Relaxed structures: AlBN2

Hydrostatic pressure was applied to AlBN2. The atoms and the lattice relaxed at each pressure.

AlBN2 (R3m), relaxed in AM05 (VASP):
{"group": "R3m", "cell": {"a": 2.842, "c": 27.974}, "sites": [["Al", "3a", 0, 0, 0.7551], ["Al", "3a", 0, 0, 0.9953], ["B", "3a", 0, 0, 0.243], ["B", "3a", 0, 0, 0.5028], ["N", "3a", 0, 0, 0.1883], ["N", "3a", 0, 0, 0.4485], ["N", "3a", 0, 0, 0.689], ["N", "3a", 0, 0, 0.928]]}

AlBN2 (R3m), relaxed in LAK (VASP):
{"group": "R3m", "cell": {"a": 2.858, "c": 27.964}, "sites": [["Al", "3a", 0, 0, 0.0041], ["Al", "3a", 0, 0, 0.2448], ["B", "3a", 0, 0, 0.4977], ["B", "3a", 0, 0, 0.7569], ["N", "3a", 0, 0, 0.0713], ["N", "3a", 0, 0, 0.3111], ["N", "3a", 0, 0, 0.5523], ["N", "3a", 0, 0, 0.8118]]}

AlBN2 (R3m), at 1.5 GPa, relaxed in r2SCAN (VASP):
{"group": "R3m", "cell": {"a": 2.842, "c": 27.855}, "sites": [["Al", "3a", 0, 0, 0.0044], ["Al", "3a", 0, 0, 0.2449], ["B", "3a", 0, 0, 0.4975], ["B", "3a", 0, 0, 0.7569], ["N", "3a", 0, 0, 0.0716], ["N", "3a", 0, 0, 0.3111], ["N", "3a", 0, 0, 0.552], ["N", "3a", 0, 0, 0.8117]]}

AlBN2 (R3m), at 1.5 GPa, relaxed in PBEsol (Quantum ESPRESSO):
{"group": "R3m", "cell": {"a": 2.836, "c": 27.923}, "sites": [["Al", "3a", 0, 0, 0.7551], ["Al", "3a", 0, 0, 0.9953], ["B", "3a", 0, 0, 0.2431], ["B", "3a", 0, 0, 0.5027], ["N", "3a", 0, 0, 0.1883], ["N", "3a", 0, 0, 0.4484], ["N", "3a", 0, 0, 0.689], ["N", "3a", 0, 0, 0.928]]}

AlBN2 (R3m), at 1.5 GPa, relaxed in AM05 (VASP):
{"group": "R3m", "cell": {"a": 2.835, "c": 27.93}, "sites": [["Al", "3a", 0, 0, 0.7551], ["Al", "3a", 0, 0, 0.9953], ["B", "3a", 0, 0, 0.2431], ["B", "3a", 0, 0, 0.5028], ["N", "3a", 0, 0, 0.1883], ["N", "3a", 0, 0, 0.4485], ["N", "3a", 0, 0, 0.689], ["N", "3a", 0, 0, 0.928]]}

AlBN2 (R3m), at 3 GPa, relaxed in r2SCAN (VASP):
{"group": "R3m", "cell": {"a": 2.836, "c": 27.813}, "sites": [["Al", "3a", 0, 0, 0.0044], ["Al", "3a", 0, 0, 0.2449], ["B", "3a", 0, 0, 0.4975], ["B", "3a", 0, 0, 0.7569], ["N", "3a", 0, 0, 0.0716], ["N", "3a", 0, 0, 0.3111], ["N", "3a", 0, 0, 0.552], ["N", "3a", 0, 0, 0.8117]]}

AlBN2 (R3m), at 3 GPa, relaxed in PBEsol (Quantum ESPRESSO):
{"group": "R3m", "cell": {"a": 2.83, "c": 27.88}, "sites": [["Al", "3a", 0, 0, 0.0047], ["Al", "3a", 0, 0, 0.2449], ["B", "3a", 0, 0, 0.4972], ["B", "3a", 0, 0, 0.7569], ["N", "3a", 0, 0, 0.072], ["N", "3a", 0, 0, 0.311], ["N", "3a", 0, 0, 0.5516], ["N", "3a", 0, 0, 0.8117]]}

AlBN2 (R3m), at 3 GPa, relaxed in AM05 (VASP):
{"group": "R3m", "cell": {"a": 2.83, "c": 27.887}, "sites": [["Al", "3a", 0, 0, 0.0048], ["Al", "3a", 0, 0, 0.2449], ["B", "3a", 0, 0, 0.4972], ["B", "3a", 0, 0, 0.7569], ["N", "3a", 0, 0, 0.072], ["N", "3a", 0, 0, 0.311], ["N", "3a", 0, 0, 0.5515], ["N", "3a", 0, 0, 0.8117]]}

AlBN2 (R3m), at 6 GPa, relaxed in r2SCAN (VASP):
{"group": "R3m", "cell": {"a": 2.825, "c": 27.732}, "sites": [["Al", "3a", 0, 0, 0.755], ["Al", "3a", 0, 0, 0.9956], ["B", "3a", 0, 0, 0.2432], ["B", "3a", 0, 0, 0.5026], ["N", "3a", 0, 0, 0.1883], ["N", "3a", 0, 0, 0.448], ["N", "3a", 0, 0, 0.6889], ["N", "3a", 0, 0, 0.9284]]}

AlBN2 (R3m), at 6 GPa, relaxed in PBEsol (Quantum ESPRESSO):
{"group": "R3m", "cell": {"a": 2.819, "c": 27.796}, "sites": [["Al", "3a", 0, 0, 0.0048], ["Al", "3a", 0, 0, 0.245], ["B", "3a", 0, 0, 0.4972], ["B", "3a", 0, 0, 0.7568], ["N", "3a", 0, 0, 0.072], ["N", "3a", 0, 0, 0.311], ["N", "3a", 0, 0, 0.5515], ["N", "3a", 0, 0, 0.8117]]}

AlBN2 (R3m), at 6 GPa, relaxed in AM05 (VASP):
{"group": "R3m", "cell": {"a": 2.818, "c": 27.804}, "sites": [["Al", "3a", 0, 0, 0.755], ["Al", "3a", 0, 0, 0.9952], ["B", "3a", 0, 0, 0.2431], ["B", "3a", 0, 0, 0.5029], ["N", "3a", 0, 0, 0.1883], ["N", "3a", 0, 0, 0.4485], ["N", "3a", 0, 0, 0.689], ["N", "3a", 0, 0, 0.9279]]}

AlBN2 (R3m), at 6 GPa, relaxed in LAK (VASP):
{"group": "R3m", "cell": {"a": 2.835, "c": 27.795}, "sites": [["Al", "3a", 0, 0, 0.7551], ["Al", "3a", 0, 0, 0.9958], ["B", "3a", 0, 0, 0.2432], ["B", "3a", 0, 0, 0.5024], ["N", "3a", 0, 0, 0.1882], ["N", "3a", 0, 0, 0.4478], ["N", "3a", 0, 0, 0.6889], ["N", "3a", 0, 0, 0.9286]]}
